Computed properties of NbTaV2Se8 (P-1)

NbTaV2Se8 was modelled from NbV3O8 (C2/m; itself made from VO2 by substitution) by replacing O by Se, then replacing 33.3% of the V by Ta in an ordered pattern.

Our DFT code relaxed the cell in r2SCAN, with our DFT code's soft PAW datasets, plane waves to 500 eV, Gaussian smearing of 0.1 eV. A copy was also relaxed with PBEsol (our DFT code) and the machine-learned potential PET-OMat-S.

Computing times, on virtual CPUs of a shared Intel Xeon (Granite Rapids) server
Method | k-points | One run
r2SCAN (our DFT code) | 5×5×5 | 98 s on 16 CPUs
r2SCAN (VASP) | 5×5×5 | not given
PBEsol (our DFT code) | 5×5×5 | 98 s on 8 CPUs
r2SCAN (our DFT code, second run) | 5×5×5 | 2.7 min on 6 CPUs
HSE06 (our DFT code) | 3×3×3 | 9.1 min on 6 CPUs
PET-OMat-S | n/a | under 1 s on 1 CPU
One run is the wall time to compute the 12-atom cell from scratch, at fixed geometry with those k-points, plus any analysis of its bands, orbitals and charges, which differs between methods.

r2SCAN tends to overstate a metal's moments. Bulk NbTaV2Se8 was computed with parallel spins. At its relaxed geometry under PBEsol, the lower of two antiparallel starts ends about 15 meV per magnetic atom higher, and no other order was tried. That test may not hold for r2SCAN, which finds much larger moments.

Method | Formation energy (eV/atom) | Spin moment per atom (μB) | Volume per atom (Å³) | Bulk modulus (GPa)
r2SCAN | −0.802 | 0.33 | 21.47 | n/a
PBEsol | −0.644 | 0.26 | 20.00 | n/a
PET-OMat-S | −0.614 | n/a | 21.39 | 50

It has no band gap in r2SCAN, and the states at the Fermi level are mainly V d and Se p.

At 0 K, PET-OMat-S finds no imaginary vibration at the zone centre. Its r2SCAN energy of mixing from NbV3Se8 and NbTa3Se8 in the C2/m structure is −20 meV/atom.

The crystal is triclinic (P-1). Its primitive cell in POSCAR format:
NbTaV2Se8
1.0
-5.6432 3.5529 -0.0005
-5.6506 -3.565 0.0001
-0.0033 -0.0006 6.4112
Se Ta V Nb
8 1 2 1
Direct
0.6141 0.111 0.6495
0.888 0.3844 0.3497
0.886 0.8839 0.1502
0.114 0.1161 0.8498
0.112 0.6156 0.6503
0.3859 0.889 0.3505
0.3861 0.3868 0.1467
0.6139 0.6132 0.8533
0.5 0 0
0 0 0.5
0 0.5 0
0.5 0.5 0.5